Relaxed structures from a DFT study of Ba on Ce's site in CeO2 (Fm-3m)

They can include metastable forms and reference structures, such as a clean host or a free molecule. Learned potentials proposed many of the starting structures, and made any amorphous part.

A periodic cell (20 Ce and 40 O atoms), relaxed in r2SCAN:
60
Lattice="-2.7188 5.4377 8.1565 8.1565 5.4377 2.7188 -8.1565 5.4377 -2.7188" pbc="T T T"
O -4.078 4.078 -1.359
O -6.797 6.797 -1.359
O -4.078 6.797 -1.359
Ce 0 0 0
Ce -2.719 2.719 0
Ce -5.438 5.438 0
Ce 0 5.438 0
Ce -2.719 8.156 0
O -4.078 4.078 1.359
O -1.359 4.078 1.359
O 1.359 4.078 1.359
O 4.078 4.078 1.359
O -6.797 6.797 1.359
O -4.078 6.797 1.359
O -1.359 6.797 1.359
O 1.359 6.797 1.359
O 4.078 6.797 1.359
O -4.078 9.516 1.359
O -1.359 9.516 1.359
O 1.359 9.516 1.359
Ce 0 2.719 2.719
Ce -2.719 5.438 2.719
Ce 2.719 5.438 2.719
Ce -5.438 8.157 2.719
Ce 0 8.156 2.719
Ce -2.719 10.875 2.719
O -1.359 4.078 4.078
O 1.359 4.078 4.078
O -4.078 6.797 4.078
O -1.359 6.797 4.078
O 1.359 6.797 4.078
O 4.078 6.797 4.078
O 6.797 6.797 4.078
O -9.516 9.516 4.078
O -6.797 9.516 4.078
O -4.078 9.516 4.078
O -1.359 9.516 4.078
O 1.359 9.516 4.078
O -4.078 12.235 4.078
O -1.359 12.235 4.078
Ce 0 5.438 5.438
Ce -2.719 8.156 5.438
Ce 2.719 8.156 5.438
Ce -5.438 10.875 5.438
Ce 0 10.875 5.438
Ce -2.719 13.594 5.438
O -4.078 6.797 6.797
O -1.359 6.797 6.797
O 1.359 6.797 6.797
O -4.078 9.516 6.797
O -1.359 9.516 6.797
O 1.359 9.516 6.797
O 4.078 9.516 6.797
O -4.078 12.235 6.797
O -1.359 12.235 6.797
O 1.359 12.235 6.797
Ce 0 8.156 8.156
Ce 2.719 10.875 8.157
Ce 0 13.594 8.156
O 4.078 9.516 9.516

A periodic cell (1 Ba, 19 Ce and 40 O atoms, charge -2), relaxed in r2SCAN:
60
Lattice="-2.7188 5.4377 8.1565 8.1565 5.4377 2.7188 -8.1565 5.4377 -2.7188" pbc="T T T"
O -6.672 6.914 -1.228
Ba 0.001 0.001 0.001
Ce -2.728 2.73 -0.009
Ce -5.434 5.439 0.013
Ce 0 5.439 0.001
Ce -2.728 8.148 -0.009
O -4.087 4.076 1.338
O -1.366 4.102 1.336
O -4.086 6.802 1.339
O -1.367 6.776 1.335
O 1.336 4.102 1.368
O 4.031 4.086 1.374
O -6.801 6.792 1.414
O 1.335 6.775 1.368
O 4.032 6.79 1.372
O -4.132 9.523 1.355
O -1.489 9.402 1.485
O 1.485 9.401 1.491
Ce -0.008 2.729 2.73
Ce -2.714 5.438 2.697
Ce 2.698 5.44 2.716
Ce -0.008 8.148 2.73
Ce -5.437 8.158 2.719
Ce -2.731 10.876 2.723
O -1.371 4.087 4.032
O -4.073 6.792 4.024
O -1.371 6.791 4.032
O -9.384 9.4 3.955
O 1.339 4.076 4.088
O 1.34 6.801 4.088
O 4.026 6.792 4.074
O -6.742 9.522 4.083
O -4.057 9.513 4.07
O -1.346 9.525 4.126
O 1.356 9.522 4.133
O -4.056 12.239 4.07
O -1.346 12.228 4.127
O 6.667 6.914 4.203
Ce 0.014 5.439 5.436
Ce -2.709 8.167 5.429
Ce 2.72 8.157 5.439
Ce -5.414 10.876 5.442
Ce -2.709 13.586 5.428
Ce -0.002 10.876 5.46
O -4.202 6.913 6.667
O -1.228 6.913 6.673
O 4.084 9.522 6.743
O 1.415 6.792 6.803
O -6.749 9.525 6.785
O -4.052 9.54 6.79
O -1.351 9.54 6.823
O 1.369 9.513 6.819
O -6.748 12.228 6.785
O -4.052 12.213 6.79
O -1.35 12.212 6.823
O 1.369 12.239 6.819
Ce 2.717 10.876 8.145
Ce 0.012 8.166 8.166
Ce 0.012 13.585 8.167
O 3.955 9.401 9.386

A periodic cell (1 Ba, 19 Ce and 40 O atoms), relaxed in r2SCAN:
60
Lattice="-2.7188 5.4377 8.1565 8.1565 5.4377 2.7188 -8.1565 5.4377 -2.7188" pbc="T T T"
O -4.062 6.848 -1.334
Ce -2.718 2.714 -0.016
Ce -5.39 5.347 -0.012
Ce 0.024 5.438 0.018
Ce -2.756 8.09 0.031
Ba -0.212 10.644 0.01
O 1.459 1.419 0.738
O -6.806 6.787 1.059
O -4.078 4.061 1.313
O -1.365 4.083 1.324
O 1.38 4.075 1.403
O 4.101 4.196 1.404
O -4.088 6.758 1.356
O 1.34 6.768 1.365
O -4.169 9.503 1.359
O -1.344 6.728 1.461
O 1.464 9.384 1.513
O -1.572 9.299 1.567
Ce -0.09 2.778 2.7
Ce -2.716 5.437 2.731
Ce 2.699 5.463 2.723
Ce -5.435 8.171 2.674
Ce -2.754 10.872 2.74
Ce -0.007 8.12 2.8
O -9.393 9.4 3.947
O -1.349 4.102 4.015
O -4.059 6.844 4.017
O 1.309 4.066 4.118
O 1.347 6.777 4.084
O 4.037 6.787 4.064
O -4.075 9.533 4.086
O 1.36 9.508 4.137
O -6.739 9.558 4.093
O -1.363 9.556 4.132
O -4.073 12.244 4.089
O -1.356 12.261 4.123
O 6.67 6.883 4.206
O -1.351 6.815 4.36
Ce -2.774 8.243 5.447
Ce 2.744 8.162 5.42
Ce -0.014 10.904 5.399
Ce -2.72 13.571 5.423
Ce 0.068 5.374 5.471
Ce -5.427 10.91 5.453
O -4.167 6.902 6.665
O 4.122 9.547 6.706
O 1.364 12.29 6.683
O 1.397 6.864 6.775
O -4.048 9.541 6.791
O -1.293 9.531 6.785
O -6.747 9.551 6.777
O 1.451 9.623 6.78
O -1.355 12.202 6.82
O -4.067 12.177 6.858
O -1.262 6.859 7.385
Ce 2.761 10.944 8.101
Ce 0.213 8.386 8.159
Ce 0.001 13.582 8.15
O 3.897 9.31 9.29
O 1.326 12.28 9.474

A periodic cell (1 Ba, 19 Ce and 40 O atoms, charge +2), relaxed in r2SCAN:
60
Lattice="-2.7188 5.4377 8.1565 8.1565 5.4377 2.7188 -8.1565 5.4377 -2.7188" pbc="T T T"
O -4.121 6.866 -1.34
Ce -2.703 2.727 -0.019
Ce -5.396 5.325 0.032
Ce 0.012 5.434 0.015
Ba -0.227 10.642 0.019
Ce -2.766 8.104 0.05
O 1.689 1.229 0.678
O -6.825 6.772 1.073
O -4.078 4.055 1.344
O -1.369 4.113 1.329
O 1.373 4.016 1.377
O 4.109 4.218 1.401
O -4.093 6.747 1.351
O 1.344 6.754 1.375
O -4.178 9.504 1.354
O -1.359 6.747 1.456
O 1.436 9.381 1.504
O -1.592 9.309 1.558
Ce -0.102 2.781 2.726
Ce -2.722 5.447 2.744
Ce 2.705 5.474 2.724
Ce -5.454 8.167 2.664
Ce -2.768 10.899 2.733
Ce -0.014 8.099 2.806
O -1.358 4.093 4.027
O -4.07 6.868 4.012
O -9.415 9.397 3.953
O 1.3 4.066 4.098
O 1.356 6.768 4.102
O 4.049 6.789 4.056
O 1.361 9.487 4.13
O -6.758 9.568 4.09
O -4.091 9.553 4.07
O -1.37 9.563 4.107
O -4.096 12.26 4.088
O -1.375 12.267 4.122
O 6.707 6.908 4.193
O -1.362 6.804 4.346
Ce 0.059 5.352 5.443
Ce 2.75 8.171 5.426
Ce -2.789 8.272 5.393
Ce -5.451 10.904 5.448
Ce -0.016 10.912 5.383
Ce -2.728 13.565 5.43
O -4.106 6.927 6.671
O 4.109 9.561 6.75
O 1.349 12.305 6.685
O 1.367 6.886 6.801
O -1.308 9.47 6.777
O -6.766 9.563 6.792
O -4.061 9.571 6.785
O 1.45 9.657 6.775
O -1.371 12.174 6.815
O -4.113 12.206 6.853
O -1.039 6.674 7.431
Ce 2.773 10.988 8.107
Ce -0.005 13.584 8.142
Ce 0.21 8.489 8.154
O 3.897 9.337 9.331
O 1.349 12.295 9.471

A periodic cell (1 Ba, 19 Ce and 40 O atoms, charge -1, atomic moments summing to 0.9 μB), relaxed in r2SCAN:
60
Lattice="-2.7188 5.4377 8.1565 8.1565 5.4377 2.7188 -8.1565 5.4377 -2.7188" pbc="T T T"
O -6.669 6.917 -1.23
Ce -2.724 2.738 -0.011
Ce -5.428 5.442 0.005
Ce -2.731 8.139 -0.032
O -4.088 4.081 1.339
O -1.363 4.123 1.34
O -4.083 6.805 1.332
O 1.338 4.109 1.355
O 4.038 4.092 1.381
O -6.8 6.789 1.414
O -1.37 6.815 1.365
O 1.339 6.772 1.366
O 4.03 6.788 1.378
O -4.083 9.524 1.366
O -1.442 9.443 1.456
O 1.494 9.4 1.493
Ce -0.002 2.729 2.724
Ce -2.713 5.44 2.698
Ce 2.709 5.439 2.719
Ce 0.034 8.14 2.746
Ce -5.429 8.155 2.714
Ce -2.747 10.921 2.736
O -1.361 4.09 4.034
O -4.06 6.799 4.016
O -9.39 9.392 3.962
O 1.361 4.066 4.076
O -1.35 6.802 4.069
O 1.354 6.789 4.091
O 4.033 6.801 4.077
O -6.744 9.52 4.076
O -4.065 9.53 4.068
O -1.36 9.518 4.085
O 1.355 9.524 4.139
O -1.348 12.228 4.119
O -4.075 12.252 4.082
O 6.68 6.923 4.192
Ce 0.033 5.399 5.422
Ce -2.742 8.181 5.412
Ce 2.72 8.166 5.442
Ce -5.424 10.878 5.442
Ce -2.706 13.587 5.429
Ce 0.003 10.881 5.456
O -4.204 6.922 6.662
O -1.268 6.878 6.7
O 4.092 9.53 6.742
O 1.374 6.797 6.789
O -6.741 9.527 6.78
O -4.048 9.549 6.791
O -1.337 9.506 6.792
O 1.372 9.515 6.827
O -6.744 12.231 6.774
O -4.047 12.212 6.802
O -1.345 12.197 6.818
O 1.377 12.24 6.815
Ce 2.722 10.884 8.145
Ba -2.715 5.439 8.151
Ce 0.018 8.178 8.192
Ce -2.714 10.877 8.157
Ce 0.017 13.584 8.166
O 3.954 9.4 9.382

A periodic cell (1 Ba, 19 Ce and 40 O atoms, charge +1, atomic moments summing to 0.9 μB), relaxed in r2SCAN:
60
Lattice="-2.7188 5.4377 8.1565 8.1565 5.4377 2.7188 -8.1565 5.4377 -2.7188" pbc="T T T"
O -4.122 6.858 -1.337
Ce -2.702 2.714 -0.021
Ce -5.384 5.325 0.028
Ce 0.018 5.435 0.015
Ce -2.763 8.082 0.036
Ba -0.244 10.594 0.014
O 1.468 1.394 0.686
O -6.818 6.775 1.069
O -4.073 4.046 1.321
O -1.361 4.083 1.319
O 1.386 4.031 1.388
O 4.109 4.224 1.407
O -4.083 6.751 1.354
O 1.353 6.76 1.368
O -4.18 9.499 1.35
O -1.336 6.719 1.464
O 1.469 9.401 1.517
O -1.597 9.275 1.585
Ce -0.1 2.785 2.733
Ce -2.711 5.439 2.733
Ce 2.71 5.469 2.723
Ce -5.441 8.174 2.669
Ce -2.757 10.881 2.732
Ce -0.004 8.114 2.799
O -1.352 4.107 4.019
O -4.066 6.857 4.012
O -9.39 9.416 3.955
O 1.31 4.066 4.11
O 1.361 6.772 4.081
O 4.057 6.783 4.063
O 1.359 9.496 4.146
O -6.739 9.566 4.092
O -4.074 9.552 4.069
O -1.358 9.575 4.128
O -4.105 12.256 4.085
O -1.376 12.267 4.128
O 6.717 6.887 4.2
O -1.348 6.819 4.359
Ce 0.071 5.358 5.439
Ce 2.743 8.163 5.42
Ce -2.788 8.264 5.403
Ce -0.014 10.911 5.396
Ce -2.733 13.573 5.426
Ce -5.444 10.908 5.453
O -4.107 6.902 6.668
O 4.131 9.559 6.703
O 1.358 12.303 6.675
O 1.335 6.879 6.787
O -4.05 9.544 6.783
O -1.291 9.478 6.789
O -6.743 9.558 6.781
O 1.466 9.649 6.785
O -1.363 12.188 6.819
O -4.093 12.169 6.865
O -1.247 6.824 7.479
Ce 2.783 10.967 8.098
Ce 0.007 13.585 8.149
Ce 0.25 8.449 8.164
O 3.881 9.291 9.267
O 1.358 12.297 9.463

A periodic cell (1 Ba, 19 Ce and 40 O atoms), relaxed in r2SCAN:
60
Lattice="-2.7188 5.4377 8.1565 8.1565 5.4377 2.7188 -8.1565 5.4377 -2.7188" pbc="T T T"
O -6.61 6.945 -1.272
O -3.962 6.854 -1.308
Ce -2.719 2.752 0.031
Ce -5.392 5.445 0.03
Ce 0.033 5.449 0.081
Ce -2.637 8.19 0.067
O -4.078 4.069 1.388
O -1.345 4.103 1.357
O 4.1 4.126 1.427
O 1.393 4.153 1.415
O -6.782 6.739 1.403
O -4.036 6.777 1.367
O 1.372 6.824 1.395
O 4.058 6.805 1.407
O -4.029 9.524 1.395
O 1.503 9.445 1.522
O -1.354 9.457 1.455
O -1.317 6.784 1.572
Ce 0.019 2.689 2.726
Ce -2.72 5.381 2.737
Ce -5.367 8.105 2.723
Ce 0.089 8.223 2.741
Ce -2.674 10.908 2.723
Ce 2.765 5.465 2.755
O -1.281 4.056 4.038
O -4.035 6.833 4.04
O -9.295 9.302 4.007
O 1.451 3.986 4.086
O 1.394 6.751 4.111
O 4.067 6.808 4.13
O -6.663 9.475 4.111
O -1.347 9.541 4.127
O -4.066 9.601 4.078
O -4.113 12.277 4.144
O 6.728 6.909 4.204
O 1.376 9.492 4.18
O -1.34 12.226 4.158
O -1.347 6.762 4.348
Ce 0.22 5.223 5.436
Ce -2.871 8.362 5.436
Ce 2.719 8.152 5.489
Ce 0.024 10.849 5.492
Ce -5.441 10.939 5.501
Ce -2.678 13.581 5.473
O -1.738 6.38 5.717
O -4.215 7.017 6.724
O 4.127 9.531 6.766
O -6.743 9.563 6.812
O -4.073 9.651 6.821
O 1.413 12.211 6.827
O 1.199 6.765 6.861
O -1.351 9.295 6.873
O 1.413 9.516 6.886
O -1.309 12.085 6.855
O -3.993 12.268 6.92
Ba -2.618 5.505 8.086
Ce 2.786 10.906 8.18
Ce 0.06 13.557 8.2
Ce 0.12 8.256 8.312
O 4.019 9.437 9.401

A periodic cell (1 Ba, 19 Ce and 40 O atoms, charge +2), relaxed in r2SCAN:
60
Lattice="-2.7188 5.4377 8.1565 8.1565 5.4377 2.7188 -8.1565 5.4377 -2.7188" pbc="T T T"
O -6.62 6.925 -1.315
O -3.979 6.858 -1.289
Ce -2.72 2.75 0.044
Ce -5.395 5.43 0.036
Ce 0.038 5.453 0.085
Ce -2.636 8.181 0.092
O -4.075 4.058 1.396
O -1.336 4.101 1.359
O 1.419 4.131 1.425
O 4.127 4.121 1.419
O -6.772 6.741 1.367
O -4.036 6.761 1.375
O 1.382 6.802 1.392
O 4.074 6.808 1.406
O -4.035 9.512 1.391
O -1.358 9.449 1.469
O 1.503 9.425 1.515
O -1.309 6.775 1.57
Ce -0.002 2.693 2.73
Ce -2.72 5.374 2.725
Ce -5.373 8.091 2.716
Ce 0.087 8.221 2.741
Ce -2.675 10.906 2.725
Ce 2.769 5.466 2.762
O -1.292 4.063 4.043
O -4.024 6.833 4.048
O -9.286 9.321 4
O 1.449 3.983 4.082
O 1.38 6.755 4.112
O 4.068 6.794 4.128
O -6.66 9.466 4.112
O -1.349 9.544 4.137
O -4.081 9.6 4.08
O -4.111 12.278 4.142
O 6.727 6.906 4.204
O 1.371 9.487 4.174
O -1.339 12.227 4.156
O -1.355 6.765 4.362
Ce 0.237 5.211 5.431
Ce -2.878 8.39 5.439
Ce 2.711 8.145 5.487
Ce 0.015 10.847 5.487
Ce -5.447 10.955 5.508
Ce -2.668 13.577 5.471
O -1.678 6.442 5.733
O -4.198 7.025 6.714
O 4.111 9.526 6.784
O -6.748 9.562 6.811
O -4.085 9.665 6.83
O 1.406 12.209 6.81
O 1.208 6.758 6.866
O -1.366 9.32 6.878
O 1.403 9.517 6.872
O -1.315 12.1 6.859
O -4.01 12.292 6.899
Ba -2.628 5.493 8.095
Ce 2.77 10.918 8.159
Ce 0.06 13.55 8.206
Ce 0.123 8.264 8.298
O 4.031 9.464 9.415

A periodic cell (1 Ba, 19 Ce and 40 O atoms, charge +1, atomic moments summing to 0.9 μB), relaxed in r2SCAN:
60
Lattice="-2.7188 5.4377 8.1565 8.1565 5.4377 2.7188 -8.1565 5.4377 -2.7188" pbc="T T T"
O -3.979 6.855 -1.323
O -6.628 6.952 -1.298
Ce -2.732 2.734 0.022
Ce -5.411 5.44 0.014
Ce 0.037 5.461 0.085
Ce -2.652 8.185 0.058
O -1.352 4.082 1.336
O -4.045 6.751 1.346
O -4.086 4.047 1.363
O 4.091 4.128 1.415
O 1.377 4.155 1.417
O -6.789 6.721 1.383
O 1.385 6.823 1.377
O 4.071 6.8 1.397
O -1.372 9.446 1.445
O -4.028 9.498 1.382
O 1.497 9.439 1.502
O -1.317 6.768 1.64
Ce 0.014 2.686 2.715
Ce -2.741 5.335 2.683
Ce 2.756 5.453 2.744
Ce -5.351 8.066 2.7
Ce 0.091 8.229 2.709
Ce -2.695 10.901 2.716
O -1.288 4.111 4.031
O -3.942 6.829 4.023
O -9.31 9.334 3.98
O 1.472 3.947 4.08
O 1.324 6.726 4.102
O 4.033 6.785 4.12
O -6.662 9.426 4.114
O -1.36 9.51 4.121
O -4.092 9.615 4.066
O -1.347 12.23 4.136
O -4.116 12.282 4.15
O 6.703 6.899 4.198
O 1.37 9.478 4.163
O -1.307 6.806 4.666
Ce 0.258 5.143 5.444
Ce -2.921 8.423 5.45
Ce 2.705 8.131 5.473
Ce 0.017 10.851 5.474
Ce -5.455 10.957 5.505
Ce -2.688 13.566 5.46
O -1.379 6.734 6.022
O -4.187 7.005 6.683
O 4.111 9.524 6.749
O -6.76 9.557 6.803
O -4.107 9.664 6.826
O -1.301 12.117 6.842
O 1.442 12.186 6.809
O 1.24 6.741 6.86
O -1.372 9.378 6.883
O 1.396 9.49 6.857
O -3.997 12.278 6.94
Ba -2.652 5.473 8.101
Ce 2.771 10.885 8.157
Ce 0.057 13.546 8.189
Ce 0.106 8.266 8.292
O 4.005 9.436 9.372

A periodic cell (1 Ba, 19 Ce and 40 O atoms, charge +2), relaxed in r2SCAN:
60
Lattice="-2.7188 5.4377 8.1565 8.1565 5.4377 2.7188 -8.1565 5.4377 -2.7188" pbc="T T T"
O -4.393 6.78 -1.434
Ce -2.973 8.134 -0.223
Ce -2.667 2.746 -0.013
Ce -5.355 5.312 0.084
Ba -0.01 10.888 0.075
O 0.738 2.602 0.79
O -1.01 8.466 0.95
O -6.857 6.788 1.119
O 1.277 3.876 1.277
O -4.109 6.778 1.319
O -1.361 7.084 1.3
O -3.947 9.533 1.311
O -4.037 4.059 1.375
O -1.381 4.328 1.386
O 1.35 6.613 1.416
O 4.057 6.825 1.371
O 1.54 9.42 1.544
Ce -5.436 8.182 2.679
Ce -2.763 5.484 2.769
Ce 2.784 5.481 2.76
Ce -2.802 10.977 2.817
Ce -0.192 2.805 2.892
Ce 0.18 8.094 2.888
O -1.307 9.574 3.858
O -1.332 6.802 4.029
O -4.081 6.856 4.013
O -9.411 9.405 4.034
O -1.428 4.133 4.123
O 1.375 4.088 4.076
O 1.424 6.783 4.136
O 4.048 6.799 4.079
O -6.757 9.515 4.087
O -4.083 9.544 4.054
O -4.063 12.272 4.109
O 1.413 9.512 4.174
O -1.411 12.295 4.224
O 6.63 6.887 4.304
Ce -2.705 8.168 5.4
Ce -5.461 10.839 5.419
Ce -0.002 10.925 5.384
Ce 0.01 5.426 5.473
Ce 2.791 8.176 5.471
Ce -2.779 13.652 5.532
O -1.231 6.856 6.649
O -1.325 9.581 6.65
O -4.162 6.94 6.677
O 1.341 12.278 6.697
O 1.444 6.806 6.777
O -6.694 9.516 6.815
O -4.016 9.556 6.775
O 1.402 9.574 6.759
O 4.091 9.582 6.781
O -4.228 12.213 6.79
O -1.421 12.227 6.866
Ce 0.089 8.216 7.903
Ce -2.739 10.895 8.059
Ce 2.708 10.945 8.138
Ce 0 13.577 8.16
O 3.869 9.497 9.412
O 1.223 9.567 9.441

A periodic cell (1 Ba, 38 Ce and 78 O atoms, charge -2), relaxed in r2SCAN:
117
Lattice="-8.1565 5.4377 8.1565 -8.1565 -8.1565 5.4377 8.1565 5.4377 8.1565" pbc="T T T"
Ba 0 0 0
O -1.491 -1.492 1.485
Ce -2.731 0.001 2.73
O -4.072 -4.074 4.075
O -4.081 -1.36 4.084
O -1.352 -1.357 4.121
O -4.082 1.363 4.082
O -1.357 1.351 4.136
O 1.357 1.35 4.135
Ce -5.424 -5.427 5.436
Ce -2.713 -2.711 5.433
Ce -5.442 0.006 5.445
Ce 0 0.001 5.448
Ce -2.715 2.716 5.444
Ce 2.716 2.716 5.444
O -6.666 3.953 6.665
O -4.075 -4.073 6.798
O -6.802 -4.035 6.794
O -6.79 -1.359 6.798
O -4.078 -1.359 6.797
O -1.367 -1.359 6.798
O -6.802 1.316 6.799
O -4.075 1.354 6.797
O -1.362 1.362 6.827
O 1.363 1.362 6.827
O -4.025 4.081 6.802
O -1.343 4.074 6.796
O 1.342 4.074 6.794
O 4.026 4.081 6.803
O -6.666 -6.673 6.93
Ce -5.442 -2.724 8.149
Ce -8.156 -5.435 8.169
Ce -8.157 -0.01 8.158
Ce -2.714 -0.008 8.162
Ce -5.424 2.708 8.157
Ce 0.001 2.72 8.162
Ce -2.708 5.438 8.156
Ce 2.709 5.437 8.156
O -9.517 -4.086 9.519
O -6.795 -4.085 9.52
O -4.083 -4.081 9.512
O -9.519 -1.389 9.518
O -6.794 -1.39 9.518
O -4.082 -1.358 9.511
O -1.353 -1.361 9.472
O -9.513 1.303 9.506
O -6.801 1.303 9.507
O -4.073 1.356 9.518
O -1.361 1.364 9.524
O 1.362 1.363 9.523
O -4.025 4.084 9.513
O -1.341 4.076 9.52
O 1.343 4.076 9.52
O 4.026 4.084 9.513
O -6.665 3.946 9.64
Ce -8.157 -2.724 10.876
Ce -2.732 -2.72 10.865
Ce -10.871 -0.006 10.872
Ce -5.441 -0.006 10.872
Ce 0 0.013 10.873
Ce -8.155 2.706 10.878
Ce -2.715 2.725 10.879
Ce 2.715 2.726 10.879
Ce -5.424 5.439 10.886
Ce 0.001 5.443 10.874
O -1.491 -1.227 12.11
O -12.182 -1.364 12.238
O -9.498 -1.357 12.23
O -6.814 -1.357 12.231
O -4.131 -1.364 12.238
O -9.518 1.357 12.227
O -6.794 1.356 12.227
O -4.083 1.363 12.232
O -1.355 1.416 12.244
O 1.357 1.416 12.244
O -4.074 4.078 12.239
O -1.362 4.109 12.232
O 1.363 4.108 12.232
O -4.073 6.8 12.239
O -1.36 6.805 12.23
O 1.361 6.805 12.231
O -6.803 4.081 12.278
Ce -8.156 -0.001 13.589
Ce -2.732 0.011 13.594
Ce -5.442 2.727 13.588
Ce 0.001 2.729 13.592
Ce -2.714 5.444 13.601
Ce 0 8.154 13.581
O -1.49 9.392 14.82
O -12.181 -1.362 14.948
O -4.131 -1.362 14.948
O -9.518 1.357 14.923
O -6.793 1.357 14.924
O -9.498 -1.355 14.956
O -6.813 -1.355 14.955
O -4.08 1.365 14.954
O -1.353 1.403 14.952
O -6.789 4.078 14.953
O -4.078 4.079 14.954
O -1.366 4.079 14.953
O -4.081 6.792 14.953
O -1.354 6.754 14.956
O -1.49 -1.234 15.086
Ce -10.871 0.004 16.306
Ce -5.441 0.004 16.306
Ce -8.156 2.718 16.302
Ce -2.713 2.713 16.306
Ce -5.442 5.43 16.318
Ce -2.732 8.146 16.314
O -9.513 1.369 17.616
O -6.799 1.369 17.615
O -6.803 4.076 17.629
O -4.074 1.357 17.669
O -4.075 4.079 17.666
O -4.083 6.793 17.676
Ce -5.425 2.718 19.021
O -6.665 4.211 20.265

A periodic cell (39 Ce and 78 O atoms), relaxed in r2SCAN:
117
Lattice="-8.1565 5.4377 8.1565 -8.1565 -8.1565 5.4377 8.1565 5.4377 8.1565" pbc="T T T"
Ce 0 0 0
O -1.359 -1.359 1.359
Ce -2.719 0 2.719
O -4.078 -4.078 4.078
O -4.078 -1.359 4.078
O -1.359 -1.359 4.078
O -4.078 1.359 4.078
O -1.359 1.359 4.078
O 1.359 1.359 4.078
Ce -5.438 -5.438 5.438
Ce -2.719 -2.719 5.438
Ce -5.438 0 5.438
Ce 0 0 5.438
Ce -2.719 2.719 5.438
Ce 2.719 2.719 5.438
O -6.797 -6.797 6.797
O -6.797 -4.078 6.797
O -4.078 -4.078 6.797
O -6.797 -1.359 6.797
O -4.078 -1.359 6.797
O -1.359 -1.359 6.797
O -6.797 1.359 6.797
O -4.078 1.359 6.797
O -1.359 1.359 6.797
O 1.359 1.359 6.797
O -6.797 4.078 6.797
O -4.078 4.078 6.797
O -1.359 4.078 6.797
O 1.359 4.078 6.797
O 4.078 4.078 6.797
Ce -8.156 -5.438 8.156
Ce -5.438 -2.719 8.156
Ce -8.157 0 8.156
Ce -2.719 0 8.156
Ce -5.438 2.719 8.156
Ce 0 2.719 8.156
Ce -2.719 5.438 8.156
Ce 2.719 5.438 8.156
O -9.516 -4.078 9.516
O -6.797 -4.078 9.516
O -4.078 -4.078 9.516
O -9.516 -1.359 9.516
O -6.797 -1.359 9.516
O -4.078 -1.359 9.516
O -1.359 -1.359 9.516
O -9.516 1.359 9.516
O -6.797 1.359 9.516
O -4.078 1.359 9.516
O -1.359 1.359 9.516
O 1.359 1.359 9.516
O -6.797 4.078 9.516
O -4.078 4.078 9.516
O -1.359 4.078 9.516
O 1.359 4.078 9.516
O 4.078 4.078 9.516
Ce -8.156 -2.719 10.875
Ce -2.719 -2.719 10.875
Ce -10.875 0 10.875
Ce -5.438 0 10.875
Ce 0 0 10.875
Ce -8.156 2.719 10.875
Ce -2.719 2.719 10.875
Ce 2.719 2.719 10.875
Ce -5.438 5.438 10.875
Ce 0 5.438 10.875
O -12.235 -1.359 12.235
O -9.516 -1.359 12.235
O -6.797 -1.359 12.235
O -4.078 -1.359 12.235
O -1.359 -1.359 12.235
O -9.516 1.359 12.235
O -6.797 1.359 12.235
O -4.078 1.359 12.235
O -1.359 1.359 12.235
O 1.359 1.359 12.235
O -6.797 4.078 12.235
O -4.078 4.078 12.235
O -1.359 4.078 12.235
O 1.359 4.078 12.235
O -4.078 6.797 12.235
O -1.359 6.797 12.235
O 1.359 6.797 12.235
Ce -8.157 0 13.594
Ce -2.719 0 13.594
Ce -5.438 2.719 13.594
Ce 0 2.719 13.594
Ce -2.719 5.438 13.594
Ce 0 8.157 13.594
O -12.235 -1.359 14.954
O -9.516 -1.359 14.954
O -6.797 -1.359 14.954
O -4.078 -1.359 14.954
O -1.359 -1.359 14.954
O -9.516 1.359 14.954
O -6.797 1.359 14.954
O -4.078 1.359 14.954
O -1.359 1.359 14.953
O -6.797 4.078 14.954
O -4.078 4.078 14.954
O -1.359 4.078 14.954
O -4.078 6.797 14.953
O -1.359 6.797 14.954
O -1.359 9.516 14.953
Ce -10.875 0 16.313
Ce -5.438 0 16.313
Ce -8.156 2.719 16.313
Ce -2.719 2.719 16.313
Ce -5.438 5.438 16.313
Ce -2.719 8.156 16.313
O -9.516 1.359 17.672
O -6.797 1.359 17.672
O -4.078 1.359 17.672
O -6.797 4.078 17.672
O -4.078 4.078 17.672
O -4.078 6.797 17.672
Ce -5.438 2.719 19.032
O -6.797 4.078 20.391
